Monoclinic TaWGe2Si2 from first principles

This crystal was built from TiMoGe2Si2 (C2; itself made from TiSi2 by substitution) by replacing Mo by W, then replacing Ti by Ta.

The geometry is from r2SCAN (VASP, 500 eV cutoff) under symmetry constraints. Values from PBEsol (VASP) and the machine-learned potential PET-OMat-S follow a separate relaxation.

Computing times, on virtual CPUs of a shared server
Method | k-points | One run
r2SCAN (VASP) | 11×11×9 | not given
r2SCAN (GPAW) | 11×11×9 | 5 min on 8 CPUs
PBEsol (VASP) | 11×11×9 | not given
rSCAN (GPAW) | 11×11×9 | 6.9 min on 6 CPUs
PET-OMat-S | n/a | under 1 s on 1 CPU
One run is the wall time to compute the 6-atom cell from scratch, at fixed geometry with those k-points, plus any analysis of its bands, orbitals and charges, which differs between methods.

The density of states is a broadened average over interpolated bands, and can be 20% or more from the value at the Fermi level itself.

The crystal is monoclinic (C2). Its primitive cell in POSCAR format:
TaWGe2Si2
1.0
2.3752 -4.3812 0
2.3752 4.3812 0
-2.3754 0 4.3227
Si Ta Ge W
2 1 2 1
Direct
0.1495 0.8505 0
0.1031 0.8969 0.5
0.5033 0.4967 0
0.844 0.156 0
0.4061 0.5939 0.5
0.744 0.256 0.5

Formation energy (eV/atom): r2SCAN gives −0.075, PBEsol gives −0.215, PET-OMat-S gives −0.159
Volume per atom (Å³): r2SCAN gives 14.99, PBEsol gives 14.72, PET-OMat-S gives 15.10
Bulk modulus (GPa): PET-OMat-S gives 174
Density of states at E_F (states/eV per atom): r2SCAN gives 0.35, PBEsol gives 0.42

It has no band gap in r2SCAN, and the states at the Fermi level are mainly W d and Ta d.

At 0 K, PET-OMat-S finds no imaginary vibration in a supercell of 48 atoms.